Computed properties of RhCu4Al5 (P4/m)

RhCu4Al5 was derived from IrCu4Al5 (P4/m; itself made from AlCu by substitution) by replacing Ir by Rh.

Our DFT code relaxed the cell in r2SCAN, with our DFT code's soft PAW datasets, plane waves to 500 eV, Gaussian smearing of 0.1 eV. A copy was also relaxed with PBEsol (our DFT code) and the machine-learned potential PET-OMAD-S.

Computing times, on virtual CPUs of a shared AMD EPYC server
Method | k-points | One run
r2SCAN (our DFT code) | 5×5×11 | 48 s on 1 CPU
PBEsol (our DFT code) | 5×5×11 | 24 s on 1 CPU
LAK (VASP) | 5×5×11 | not given
OFR2 (VASP) | 5×5×11 | not given
HSE06 (our DFT code) | 5×5×10 | 52 s on 6 CPUs
PET-OMAD-S | n/a | under 1 s on 1 CPU
One run is the wall time to compute the 10-atom cell from scratch, at fixed geometry with those k-points, plus any analysis of its bands, orbitals and charges, which differs between methods.

The resistivity is only the part that phonons cause in a perfect, ordered crystal, by the Boltzmann equation with harmonic phonons and no thermal expansion. In tests, half of 74 compounds measured 1.1 to 2 times r2SCAN's value, or 1.2 to 2.1 times PBEsol's, in part from their defects. A quarter measured more, carbides often several times as much, and a few about a third less than was computed. The mean over directions is the inverse of the mean conductivity, and is near a polycrystal's value. The density of states is a broadened average over interpolated bands, and can be 20% or more from the value at the Fermi level itself.

Property | r2SCAN | PBEsol | PET-OMAD-S
Formation energy (eV/atom) | −0.426 | −0.399 | −0.385
Volume per atom (Å³) | 12.97 | 12.92 | 12.96
Resistivity from phonons at 300 K (mean over directions), in μΩ cm | 9.5 | 10.4 | n/a
Bulk modulus (GPa) | n/a | 148 | 131
Density of states at E_F (states/eV per atom) | 0.22 | 0.23 | n/a

It has no band gap in r2SCAN. It has none in HSE06 either.

At 0 K, r2SCAN finds no imaginary vibration in a supercell of 160 atoms.

{"space_group": "P4/m (No. 83)", "abc_angstrom": [6.573, 6.573, 3.002], "angles": [90, 90, 90], "sites": [["Al", "4j", 0.1991, 0.4011, 0], ["Al", "1a", 0, 0, 0], ["Cu", "4k", 0.2982, 0.0974, 0.5], ["Rh", "1d", 0.5, 0.5, 0.5]]}